Relaxed structures: Ta3Cr

In Ta3Cr, every Ta atom was replaced by V or Nb. Each began in the structure of Ta3Cr, and the atoms and the lattice relaxed within its symmetry.

Ta3Cr (P4/mmm), relaxed in WC (Quantum ESPRESSO):
{"group": "P4/mmm", "cell": {"a": 3.148, "c": 6.499}, "sites": [["Cr", "1b", 0, 0, 0.5], ["Ta", "1a", 0, 0, 0], ["Ta", "2h", 0.5, 0.5, 0.2699]]}

Ta3Cr (P4/mmm), relaxed in HISS (our DFT code):
{"group": "P4/mmm", "cell": {"a": 3.113, "c": 6.824}, "sites": [["Cr", "1b", 0, 0, 0.5], ["Ta", "1a", 0, 0, 0], ["Ta", "2h", 0.5, 0.5, 0.2826]]}

V3Cr (P4/mmm), relaxed in WC (Quantum ESPRESSO):
{"group": "P4/mmm", "cell": {"a": 2.912, "c": 5.877}, "sites": [["Cr", "1b", 0, 0, 0.5], ["V", "1a", 0, 0, 0], ["V", "2h", 0.5, 0.5, 0.2584]]}

Nb3Cr (P4/mmm), relaxed in WC (Quantum ESPRESSO):
{"group": "P4/mmm", "cell": {"a": 3.155, "c": 6.417}, "sites": [["Cr", "1b", 0, 0, 0.5], ["Nb", "1a", 0, 0, 0], ["Nb", "2h", 0.5, 0.5, 0.266]]}

Nb3Cr (P4/mmm), relaxed in optPBE-vdW (VASP):
{"group": "P4/mmm", "cell": {"a": 3.189, "c": 6.503}, "sites": [["Cr", "1b", 0, 0, 0.5], ["Nb", "1a", 0, 0, 0], ["Nb", "2h", 0.5, 0.5, 0.2666]]}

Nb3Cr (P4/mmm), relaxed in HISS (our DFT code):
{"group": "P4/mmm", "cell": {"a": 3.121, "c": 6.705}, "sites": [["Cr", "1b", 0, 0, 0.5], ["Nb", "1a", 0, 0, 0], ["Nb", "2h", 0.5, 0.5, 0.2778]]}

V3Cr (P4/mmm), held on the lattice of Ta3Cr, spin-polarized, relaxed in r2SCAN (our DFT code) (doubtful):
{"group": "P4/mmm", "cell": {"a": 3.154, "c": 6.599}, "sites": [["Cr", "1b", 0, 0, 0.5], ["V", "1a", 0, 0, 0], ["V", "2h", 0.5, 0.5, 0.2546]]}

V3Cr (P4/mmm), held on the lattice of Ta3Cr, spin-polarized, relaxed in PBEsol (our DFT code):
{"group": "P4/mmm", "cell": {"a": 3.145, "c": 6.489}, "sites": [["Cr", "1b", 0, 0, 0.5], ["V", "1a", 0, 0, 0], ["V", "2h", 0.5, 0.5, 0.264]]}

V3Cr (P4/mmm), held on the lattice of Ta3Cr, spin-polarized, relaxed in WC (Quantum ESPRESSO) (doubtful):
{"group": "P4/mmm", "cell": {"a": 3.148, "c": 6.499}, "sites": [["Cr", "1b", 0, 0, 0.5], ["V", "1a", 0, 0, 0], ["V", "2h", 0.5, 0.5, 0.2626]]}

V3Cr (P4/mmm), held on the lattice of Ta3Cr, spin-polarized, relaxed in optPBE-vdW (VASP) (doubtful):
{"group": "P4/mmm", "cell": {"a": 3.181, "c": 6.6}, "sites": [["Cr", "1b", 0, 0, 0.5], ["V", "1a", 0, 0, 0], ["V", "2h", 0.5, 0.5, 0.2629]]}
